Relaxed structures: LiLuPdGe

In LiLuPdGe, one Lu atom in 8 was replaced by Ca or Zr. All runs used one cell of 32 atoms, in which the atoms and the lattice relaxed.

LiLuPdGe (F-43m), relaxed in r2SCAN+rVV10:
{"group": "F-43m", "cell": {"a": 6.372}, "sites": [["Ge", "4c", 0.25, 0.25, 0.25], ["Li", "4a", 0, 0, 0], ["Lu", "4d", 0.25, 0.25, 0.75], ["Pd", "4b", 0, 0, 0.5]]}

Ca substituting for Lu in LiLuPdGe (F-43m), 1 in 8, relaxed in r2SCAN:
{"group": "F-43m", "cell": {"a": 12.836}, "sites": [["Ca", "4d", 0.25, 0.25, 0.75], ["Ge", "4a", 0, 0, 0], ["Ge", "4b", 0, 0, 0.5], ["Ge", "24g", 0.0012, 0.25, 0.25], ["Li", "16e", 0.1244, 0.1244, 0.1244], ["Li", "16e", 0.1274, 0.1274, 0.6274], ["Lu", "4c", 0.25, 0.25, 0.25], ["Lu", "24f", 0, 0, 0.2508], ["Pd", "16e", 0.1216, 0.1216, 0.8784], ["Pd", "16e", 0.1252, 0.1252, 0.3748]]}

Ca substituting for Lu in LiLuPdGe (F-43m), 1 in 8, relaxed in PBEsol:
{"group": "F-43m", "cell": {"a": 12.744}, "sites": [["Ca", "4d", 0.25, 0.25, 0.75], ["Ge", "4a", 0, 0, 0], ["Ge", "4b", 0, 0, 0.5], ["Ge", "24g", 0.0011, 0.25, 0.25], ["Li", "16e", 0.1245, 0.1245, 0.1245], ["Li", "16e", 0.1274, 0.1274, 0.6274], ["Lu", "4c", 0.25, 0.25, 0.25], ["Lu", "24f", 0, 0, 0.2508], ["Pd", "16e", 0.122, 0.122, 0.878], ["Pd", "16e", 0.1252, 0.1252, 0.3748]]}

Ca substituting for Lu in LiLuPdGe (F-43m), 1 in 8, relaxed in r2SCAN+rVV10:
{"group": "F-43m", "cell": {"a": 12.784}, "sites": [["Ca", "4d", 0.25, 0.25, 0.75], ["Ge", "4a", 0, 0, 0], ["Ge", "4b", 0, 0, 0.5], ["Ge", "24g", 0.0011, 0.25, 0.25], ["Li", "16e", 0.1244, 0.1244, 0.1244], ["Li", "16e", 0.1275, 0.1275, 0.6275], ["Lu", "4c", 0.25, 0.25, 0.25], ["Lu", "24f", 0, 0, 0.2508], ["Pd", "16e", 0.1218, 0.1218, 0.8782], ["Pd", "16e", 0.1252, 0.1252, 0.3748]]}

Ca substituting for Lu in LiLuPdGe (F-43m), 1 in 8, relaxed in HSE06:
{"group": "F-43m", "cell": {"a": 12.875}, "sites": [["Ca", "4d", 0.25, 0.25, 0.75], ["Ge", "4a", 0, 0, 0], ["Ge", "4b", 0, 0, 0.5], ["Ge", "24g", 0.0015, 0.25, 0.25], ["Li", "16e", 0.1245, 0.1245, 0.1245], ["Li", "16e", 0.128, 0.128, 0.628], ["Lu", "4c", 0.25, 0.25, 0.25], ["Lu", "24f", 0, 0, 0.2507], ["Pd", "16e", 0.122, 0.122, 0.878], ["Pd", "16e", 0.1252, 0.1252, 0.3748]]}

Zr substituting for Lu in LiLuPdGe (F-43m), 1 in 8, relaxed in r2SCAN:
{"group": "F-43m", "cell": {"a": 12.78}, "sites": [["Ge", "4a", 0, 0, 0], ["Ge", "4b", 0, 0, 0.5], ["Ge", "24g", 0.0001, 0.25, 0.25], ["Li", "16e", 0.1251, 0.1251, 0.6251], ["Li", "16e", 0.1256, 0.1256, 0.1256], ["Lu", "4c", 0.25, 0.25, 0.25], ["Lu", "24f", 0, 0, 0.2497], ["Pd", "16e", 0.125, 0.125, 0.375], ["Pd", "16e", 0.1282, 0.1282, 0.8718], ["Zr", "4d", 0.25, 0.25, 0.75]]}

Zr substituting for Lu in LiLuPdGe (F-43m), 1 in 8, relaxed in PBEsol:
{"group": "F-43m", "cell": {"a": 12.695}, "sites": [["Ge", "4a", 0, 0, 0], ["Ge", "4b", 0, 0, 0.5], ["Ge", "24g", 0.0002, 0.25, 0.75], ["Li", "16e", 0.125, 0.125, 0.625], ["Li", "16e", 0.1255, 0.1255, 0.1255], ["Lu", "4c", 0.25, 0.25, 0.25], ["Lu", "24f", 0, 0, 0.2497], ["Pd", "16e", 0.125, 0.125, 0.375], ["Pd", "16e", 0.1279, 0.1279, 0.8721], ["Zr", "4d", 0.25, 0.25, 0.75]]}

Zr substituting for Lu in LiLuPdGe (F-43m), 1 in 8, relaxed in r2SCAN+rVV10:
{"group": "F-43m", "cell": {"a": 12.73}, "sites": [["Ge", "4a", 0, 0, 0], ["Ge", "4b", 0, 0, 0.5], ["Ge", "24g", 0.0001, 0.25, 0.25], ["Li", "16e", 0.125, 0.125, 0.625], ["Li", "16e", 0.1255, 0.1255, 0.1255], ["Lu", "4c", 0.25, 0.25, 0.25], ["Lu", "24f", 0, 0, 0.2497], ["Pd", "16e", 0.125, 0.125, 0.375], ["Pd", "16e", 0.128, 0.128, 0.872], ["Zr", "4d", 0.25, 0.25, 0.75]]}
